Relaxed structures: LiBiTi2O6

In LiBiTi2O6, every Li atom was replaced by Na or K. Each began in the structure of LiBiTi2O6, and the atoms and the lattice relaxed within its symmetry.

LiBiTi2O6 (Pmm2), relaxed in HSE06:
{"group": "Pmm2", "cell": {"a": 3.71, "b": 7.489, "c": 4.755}, "sites": [["Bi", "1b", 0, 0.5, 0.8524], ["Li", "1a", 0, 0, 0.6475], ["O", "1c", 0.5, 0, 0.4863], ["O", "1d", 0.5, 0.5, 0.572], ["O", "2g", 0, 0.2583, 0.55], ["O", "2h", 0.5, 0.287, 0.0633], ["Ti", "2h", 0.5, 0.2483, 0.4174]]}

LiBiTi2O6 (Pmm2), relaxed in PBEsol:
{"group": "Pmm2", "cell": {"a": 3.701, "b": 7.517, "c": 4.66}, "sites": [["Bi", "1b", 0, 0.5, 0.8629], ["Li", "1a", 0, 0, 0.6577], ["O", "1c", 0.5, 0, 0.4876], ["O", "1d", 0.5, 0.5, 0.5658], ["O", "2g", 0, 0.2572, 0.5509], ["O", "2h", 0.5, 0.2866, 0.0526], ["Ti", "2h", 0.5, 0.248, 0.4193]]}

LiBiTi2O6 (Pmm2), relaxed in r2SCAN:
{"group": "Pmm2", "cell": {"a": 3.738, "b": 7.527, "c": 4.618}, "sites": [["Bi", "1b", 0, 0.5, 0.857], ["Li", "1a", 0, 0, 0.6679], ["O", "1c", 0.5, 0, 0.498], ["O", "1d", 0.5, 0.5, 0.5659], ["O", "2g", 0, 0.2589, 0.547], ["O", "2h", 0.5, 0.28, 0.0492], ["Ti", "2h", 0.5, 0.2463, 0.4191]]}

NaBiTi2O6 (Pmm2), relaxed in PBEsol (doubtful: it relaxed to a cell whose proportions differ from the given one's by over 8%):
{"group": "Pmm2", "cell": {"a": 3.804, "b": 7.714, "c": 4.135}, "sites": [["Bi", "1b", 0, 0.5, 0.8487], ["Na", "1a", 0, 0, 0.8801], ["O", "1c", 0.5, 0, 0.4852], ["O", "1d", 0.5, 0.5, 0.5385], ["O", "2g", 0, 0.2684, 0.5121], ["O", "2h", 0.5, 0.2544, 0.9983], ["Ti", "2h", 0.5, 0.2389, 0.4231]]}

NaBiTi2O6 (Pmm2), relaxed in r2SCAN:
{"group": "Pmm2", "cell": {"a": 3.799, "b": 7.692, "c": 4.258}, "sites": [["Bi", "1b", 0, 0.5, 0.8382], ["Na", "1a", 0, 0, 0.8654], ["O", "1c", 0.5, 0, 0.49], ["O", "1d", 0.5, 0.5, 0.5437], ["O", "2g", 0, 0.2684, 0.5162], ["O", "2h", 0.5, 0.2523, 0.0078], ["Ti", "2h", 0.5, 0.2383, 0.4171]]}

KBiTi2O6 (Pmm2), relaxed in HSE06:
{"group": "Pmm2", "cell": {"a": 3.758, "b": 7.606, "c": 4.708}, "sites": [["Bi", "1b", 0, 0.5, 0.8125], ["K", "1a", 0, 0, 0.9065], ["O", "1c", 0.5, 0, 0.4483], ["O", "1d", 0.5, 0.5, 0.5514], ["O", "2g", 0, 0.2693, 0.5155], ["O", "2h", 0.5, 0.2704, 0.0365], ["Ti", "2h", 0.5, 0.2438, 0.3984]]}

KBiTi2O6 (Pmm2), relaxed in PBEsol:
{"group": "Pmm2", "cell": {"a": 3.79, "b": 7.67, "c": 4.406}, "sites": [["Bi", "1b", 0, 0.5, 0.8339], ["K", "1a", 0, 0, 0.921], ["O", "1c", 0.5, 0, 0.4552], ["O", "1d", 0.5, 0.5, 0.5441], ["O", "2g", 0, 0.2692, 0.5104], ["O", "2h", 0.5, 0.2676, 0.014], ["Ti", "2h", 0.5, 0.2434, 0.4084]]}

KBiTi2O6 (Pmm2), relaxed in r2SCAN:
{"group": "Pmm2", "cell": {"a": 3.8, "b": 7.684, "c": 4.48}, "sites": [["Bi", "1b", 0, 0.5, 0.8251], ["K", "1a", 0, 0, 0.9194], ["O", "1c", 0.5, 0, 0.4552], ["O", "1d", 0.5, 0.5, 0.5466], ["O", "2g", 0, 0.2699, 0.5112], ["O", "2h", 0.5, 0.2664, 0.0197], ["Ti", "2h", 0.5, 0.243, 0.4057]]}
